RbLi2PbSe4 (I4mm)

RbLi2PbSe4 was derived from RbLi2BaSe4 (I4mm; itself made from KBaAg2Te4 by substitution) by replacing Ba by Pb.

LDA: plane-wave DFT (VASP), gave the structure
PET-OMat-S: machine-learned potential, relaxed for itself

Computing times, on virtual CPUs of a shared server
Method | k-points | One run
LDA (VASP) | 10×10×10 | 3.8 min on 2 CPUs
r2SCAN (VASP) | 10×10×10 | 7 min on 2 CPUs
PET-OMat-S | n/a | under 1 s on 1 CPU
One run is the wall time to compute the 8-atom cell from scratch, at fixed geometry with those k-points, plus any analysis of its bands, orbitals and charges, which differs between methods.

A machine-learned potential finds that this structure, once disturbed, distorts and gains at least 17 meV per atom. The density of states is a broadened average over interpolated bands, and can be 20% or more from the value at the Fermi level itself. The orbitals' densities at the program's own Fermi level add up to more than the LDA density of states. Two such values in three are over 10% too low, and some by half.

Property | LDA | PET-OMat-S
Formation energy (eV/atom) | −0.823 | −0.794
Volume per atom (Å³) | 22.91 | 25.19
Density of states at E_F (states/eV per atom) | 0.23 | n/a

It has no band gap in LDA, and the states at the Fermi level are mainly Se p.

At 0 K, PET-OMat-S finds it unstable, with imaginary vibration in a supercell of 32 atoms (down to 50i cm⁻¹).

The crystal is tetragonal (I4mm). Its primitive cell in POSCAR format:
RbLi2PbSe4
1.0
0 -3.9914 0
-3.9914 0 0
1.9957 -1.9957 -11.5059
Li Se Rb Pb
2 4 1 1
Direct
0.247 0.253 0.506
0.747 0.753 0.506
0.5113 0.9887 0.9774
0.0113 0.4887 0.9774
0.306 0.694 0.388
0.6735 0.3265 0.653
0.884 0.116 0.2319
0.1199 0.8801 0.7603